Relaxed structures: Zr4Ru7Ge6

In Zr4Ru7Ge6, one Ge atom in 12 was replaced by Si, Sb or Pb. All runs used one cell of 34 atoms, in which the atoms and the lattice relaxed.

Zr4Ru7Ge6 (Im-3m), relaxed in r2SCAN:
{"group": "Im-3m", "cell": {"a": 8.137}, "sites": [["Ge", "12e", 0, 0, 0.3094], ["Ru", "2a", 0, 0, 0], ["Ru", "12d", 0, 0.25, 0.5], ["Zr", "8c", 0.25, 0.25, 0.25]]}

Zr4Ru7Ge6 (Im-3m), relaxed in PBEsol:
{"group": "Im-3m", "cell": {"a": 8.086}, "sites": [["Ge", "12e", 0, 0, 0.3084], ["Ru", "2a", 0, 0, 0], ["Ru", "12d", 0, 0.25, 0.5], ["Zr", "8c", 0.25, 0.25, 0.25]]}

Zr4Ru7Ge6 (Im-3m), relaxed in HSE06:
{"group": "Im-3m", "cell": {"a": 8.104}, "sites": [["Ge", "12e", 0, 0, 0.3091], ["Ru", "2a", 0, 0, 0], ["Ru", "12d", 0, 0.25, 0.5], ["Zr", "8c", 0.25, 0.25, 0.25]]}

Si substituting for Ge in Zr4Ru7Ge6 (Im-3m), 1 in 12, relaxed in r2SCAN:
{"group": "P4mm", "cell": {"a": 8.135, "c": 8.118}, "sites": [["Ge", "1a", 0, 0, 0.7], ["Ge", "1b", 0.5, 0.5, 0.1984], ["Ge", "1b", 0.5, 0.5, 0.8181], ["Ge", "4e", 0, 0.3092, 0.995], ["Ge", "4f", 0.191, 0.5, 0.4946], ["Ru", "1a", 0, 0, 0.0227], ["Ru", "1b", 0.5, 0.5, 0.5113], ["Ru", "2c", 0, 0.5, 0.2479], ["Ru", "2c", 0, 0.5, 0.7474], ["Ru", "4e", 0, 0.2489, 0.5019], ["Ru", "4f", 0.2497, 0.5, 0.0033], ["Si", "1a", 0, 0, 0.3254], ["Zr", "4d", 0.2406, 0.2406, 0.2442], ["Zr", "4d", 0.2574, 0.2574, 0.7443]]}

Si substituting for Ge in Zr4Ru7Ge6 (Im-3m), 1 in 12, relaxed in PBEsol:
{"group": "P4mm", "cell": {"a": 8.087, "c": 8.064}, "sites": [["Ge", "1a", 0, 0, 0.702], ["Ge", "1b", 0.5, 0.5, 0.2001], ["Ge", "1b", 0.5, 0.5, 0.8178], ["Ge", "4e", 0, 0.3081, 0.9943], ["Ge", "4f", 0.192, 0.5, 0.494], ["Ru", "1a", 0, 0, 0.0223], ["Ru", "1b", 0.5, 0.5, 0.5116], ["Ru", "2c", 0, 0.5, 0.2475], ["Ru", "2c", 0, 0.5, 0.7471], ["Ru", "4e", 0, 0.2489, 0.5024], ["Ru", "4f", 0.2497, 0.5, 0.0037], ["Si", "1a", 0, 0, 0.3246], ["Zr", "4d", 0.2401, 0.2401, 0.2442], ["Zr", "4d", 0.2578, 0.2578, 0.7445]]}

Si substituting for Ge in Zr4Ru7Ge6 (Im-3m), 1 in 12, relaxed in HSE06:
{"group": "P4mm", "cell": {"a": 8.101, "c": 8.087}, "sites": [["Ge", "1a", 0, 0, 0.7019], ["Ge", "1b", 0.5, 0.5, 0.2001], ["Ge", "1b", 0.5, 0.5, 0.8191], ["Ge", "4e", 0, 0.3089, 0.9946], ["Ge", "4f", 0.1913, 0.5, 0.494], ["Ru", "1a", 0, 0, 0.024], ["Ru", "1b", 0.5, 0.5, 0.5133], ["Ru", "2c", 0, 0.5, 0.2478], ["Ru", "2c", 0, 0.5, 0.7474], ["Ru", "4e", 0, 0.2488, 0.5023], ["Ru", "4f", 0.2497, 0.5, 0.0034], ["Si", "1a", 0, 0, 0.3257], ["Zr", "4d", 0.2402, 0.2402, 0.2436], ["Zr", "4d", 0.2581, 0.2581, 0.7434]]}

Sb substituting for Ge in Zr4Ru7Ge6 (Im-3m), 1 in 12, relaxed in r2SCAN:
{"group": "P4mm", "cell": {"a": 8.171, "c": 8.179}, "sites": [["Ge", "1a", 0, 0, 0.6736], ["Ge", "1b", 0.5, 0.5, 0.1727], ["Ge", "1b", 0.5, 0.5, 0.7993], ["Ge", "4e", 0, 0.3099, 0.0061], ["Ge", "4f", 0.1905, 0.5, 0.5083], ["Ru", "1a", 0, 0, 0.9734], ["Ru", "1b", 0.5, 0.5, 0.4813], ["Ru", "2c", 0, 0.5, 0.2527], ["Ru", "2c", 0, 0.5, 0.7535], ["Ru", "4e", 0, 0.2544, 0.4974], ["Ru", "4f", 0.2489, 0.5, 0.9951], ["Sb", "1a", 0, 0, 0.2927], ["Zr", "4d", 0.2395, 0.2395, 0.7577], ["Zr", "4d", 0.2674, 0.2674, 0.2592]]}

Sb substituting for Ge in Zr4Ru7Ge6 (Im-3m), 1 in 12, relaxed in PBEsol:
{"group": "P4mm", "cell": {"a": 8.119, "c": 8.129}, "sites": [["Ge", "1a", 0, 0, 0.6731], ["Ge", "1b", 0.5, 0.5, 0.173], ["Ge", "1b", 0.5, 0.5, 0.7976], ["Ge", "4e", 0, 0.3086, 0.007], ["Ge", "4f", 0.1918, 0.5, 0.5091], ["Ru", "1a", 0, 0, 0.9726], ["Ru", "1b", 0.5, 0.5, 0.4811], ["Ru", "2c", 0, 0.5, 0.2531], ["Ru", "2c", 0, 0.5, 0.754], ["Ru", "4e", 0, 0.2548, 0.4968], ["Ru", "4f", 0.2487, 0.5, 0.9946], ["Sb", "1a", 0, 0, 0.2913], ["Zr", "4d", 0.2389, 0.2389, 0.7576], ["Zr", "4d", 0.2676, 0.2676, 0.2591]]}

Sb substituting for Ge in Zr4Ru7Ge6 (Im-3m), 1 in 12, relaxed in HSE06:
{"group": "P4mm", "cell": {"a": 8.136, "c": 8.143}, "sites": [["Ge", "1a", 0, 0, 0.6738], ["Ge", "1b", 0.5, 0.5, 0.1727], ["Ge", "1b", 0.5, 0.5, 0.7982], ["Ge", "4e", 0, 0.3096, 0.0062], ["Ge", "4f", 0.1907, 0.5, 0.5082], ["Ru", "1a", 0, 0, 0.9738], ["Ru", "1b", 0.5, 0.5, 0.4804], ["Ru", "2c", 0, 0.5, 0.2524], ["Ru", "2c", 0, 0.5, 0.7533], ["Ru", "4e", 0, 0.2541, 0.4974], ["Ru", "4f", 0.2491, 0.5, 0.9953], ["Sb", "1a", 0, 0, 0.2925], ["Zr", "4d", 0.2397, 0.2397, 0.758], ["Zr", "4d", 0.267, 0.267, 0.2592]]}

Pb substituting for Ge in Zr4Ru7Ge6 (Im-3m), 1 in 12, relaxed in r2SCAN:
{"group": "P4mm", "cell": {"a": 8.165, "c": 8.226}, "sites": [["Ge", "1a", 0, 0, 0.6649], ["Ge", "1b", 0.5, 0.5, 0.1697], ["Ge", "1b", 0.5, 0.5, 0.7985], ["Ge", "4e", 0, 0.3088, 0.0077], ["Ge", "4f", 0.1913, 0.5, 0.5103], ["Pb", "1a", 0, 0, 0.2825], ["Ru", "1a", 0, 0, 0.9583], ["Ru", "1b", 0.5, 0.5, 0.4782], ["Ru", "2c", 0, 0.5, 0.2535], ["Ru", "2c", 0, 0.5, 0.7547], ["Ru", "4e", 0, 0.2566, 0.4981], ["Ru", "4f", 0.2479, 0.5, 0.9944], ["Zr", "4d", 0.2369, 0.2369, 0.7597], ["Zr", "4d", 0.2691, 0.2691, 0.2626]]}

Pb substituting for Ge in Zr4Ru7Ge6 (Im-3m), 1 in 12, relaxed in PBEsol:
{"group": "P4mm", "cell": {"a": 8.114, "c": 8.173}, "sites": [["Ge", "1a", 0, 0, 0.6645], ["Ge", "1b", 0.5, 0.5, 0.1701], ["Ge", "1b", 0.5, 0.5, 0.7969], ["Ge", "4e", 0, 0.3074, 0.0085], ["Ge", "4f", 0.1926, 0.5, 0.5112], ["Pb", "1a", 0, 0, 0.2818], ["Ru", "1a", 0, 0, 0.9581], ["Ru", "1b", 0.5, 0.5, 0.4784], ["Ru", "2c", 0, 0.5, 0.2538], ["Ru", "2c", 0, 0.5, 0.7551], ["Ru", "4e", 0, 0.257, 0.4977], ["Ru", "4f", 0.2477, 0.5, 0.994], ["Zr", "4d", 0.2367, 0.2367, 0.7592], ["Zr", "4d", 0.2694, 0.2694, 0.2624]]}

Pb substituting for Ge in Zr4Ru7Ge6 (Im-3m), 1 in 12, relaxed in HSE06:
{"group": "P4mm", "cell": {"a": 8.131, "c": 8.192}, "sites": [["Ge", "1a", 0, 0, 0.665], ["Ge", "1b", 0.5, 0.5, 0.1698], ["Ge", "1b", 0.5, 0.5, 0.7966], ["Ge", "4e", 0, 0.3087, 0.0077], ["Ge", "4f", 0.1914, 0.5, 0.5104], ["Pb", "1a", 0, 0, 0.2821], ["Ru", "1a", 0, 0, 0.9584], ["Ru", "1b", 0.5, 0.5, 0.4769], ["Ru", "2c", 0, 0.5, 0.2532], ["Ru", "2c", 0, 0.5, 0.7545], ["Ru", "4e", 0, 0.2561, 0.4979], ["Ru", "4f", 0.2485, 0.5, 0.9946], ["Zr", "4d", 0.2366, 0.2366, 0.7605], ["Zr", "4d", 0.2686, 0.2686, 0.263]]}
